Relaxed structures: Co26Pb

A second Pb atom was put on Co sites at different distances from the first, in Pb-doped Co. All runs used one cell of 27 atoms, in which the atoms and the lattice relaxed.

Co26Pb (Fm-3m), spin-polarized, relaxed in r2SCAN:
{"group": "Fm-3m", "cell": {"a": 10.68}, "sites": [["Co", "24e", 0, 0, 0.3334], ["Co", "32f", 0.1673, 0.1673, 0.3327], ["Co", "48h", 0, 0.1732, 0.1732], ["Pb", "4a", 0, 0, 0]]}

Co26Pb (Fm-3m), spin-polarized, relaxed in PBEsol:
{"group": "Fm-3m", "cell": {"a": 10.535}, "sites": [["Co", "24e", 0, 0, 0.3331], ["Co", "32f", 0.167, 0.167, 0.333], ["Co", "48h", 0, 0.1737, 0.1737], ["Pb", "4a", 0, 0, 0]]}

Co25Pb2 (Immm), close pair, spin-polarized, relaxed in r2SCAN:
{"group": "Immm", "cell": {"a": 7.675, "b": 7.787, "c": 10.652}, "sites": [["Co", "2a", 0, 0, 0], ["Co", "4e", 0.1646, 0.5, 0.5], ["Co", "4i", 0, 0, 0.3336], ["Co", "8l", 0, 0.3337, 0.3308], ["Co", "8m", 0.1759, 0.5, 0.174], ["Co", "8n", 0.1526, 0.1684, 0.5], ["Co", "16o", 0.1739, 0.158, 0.1758], ["Pb", "4g", 0, 0.3172, 0]]}

Co25Pb2 (Immm), close pair, spin-polarized, relaxed in PBEsol:
{"group": "Immm", "cell": {"a": 7.546, "b": 7.67, "c": 10.538}, "sites": [["Co", "2a", 0, 0, 0], ["Co", "4e", 0.1656, 0.5, 0.5], ["Co", "4i", 0, 0, 0.3339], ["Co", "8l", 0, 0.3334, 0.3311], ["Co", "8m", 0.175, 0.5, 0.1748], ["Co", "8n", 0.1517, 0.1678, 0.5], ["Co", "16o", 0.1745, 0.1578, 0.1755], ["Pb", "4g", 0, 0.3164, 0]]}

Co25Pb2 (I4/mmm), middle pair, spin-polarized, relaxed in r2SCAN:
{"group": "I4/mmm", "cell": {"a": 7.645, "c": 10.822}, "sites": [["Co", "2b", 0, 0, 0.5], ["Co", "8h", 0.1809, 0.1809, 0], ["Co", "8j", 0, 0.3348, 0.5], ["Co", "16m", 0.1743, 0.1743, 0.3402], ["Co", "16n", 0, 0.3475, 0.1647], ["Pb", "4e", 0, 0, 0.1678]]}

Co25Pb2 (I4/mmm), middle pair, spin-polarized, relaxed in PBEsol:
{"group": "I4/mmm", "cell": {"a": 7.545, "c": 10.659}, "sites": [["Co", "2b", 0, 0, 0.5], ["Co", "8h", 0.1804, 0.1804, 0], ["Co", "8j", 0, 0.3338, 0.5], ["Co", "16m", 0.1748, 0.1748, 0.3408], ["Co", "16n", 0, 0.3481, 0.1654], ["Pb", "4e", 0, 0, 0.1684]]}

Co25Pb2 (R-3m), far pair, spin-polarized, relaxed in r2SCAN:
{"group": "R-3m", "cell": {"a": 7.672, "c": 18.664}, "sites": [["Co", "3a", 0, 0, 0], ["Co", "18f", 0, 0.3136, 0], ["Co", "18h", 0.0994, 0.5497, 0.8845], ["Co", "18h", 0.1026, 0.5513, 0.2182], ["Co", "18h", 0.1096, 0.2192, 0.8882], ["Pb", "6c", 0, 0, 0.3327]]}

Co25Pb2 (R-3m), far pair, spin-polarized, relaxed in PBEsol:
{"group": "R-3m", "cell": {"a": 7.555, "c": 18.455}, "sites": [["Co", "3a", 0, 0, 0], ["Co", "18f", 0, 0.3144, 0], ["Co", "18h", 0.1004, 0.5502, 0.884], ["Co", "18h", 0.1013, 0.5506, 0.2182], ["Co", "18h", 0.1109, 0.2219, 0.8879], ["Pb", "6c", 0, 0, 0.3328]]}
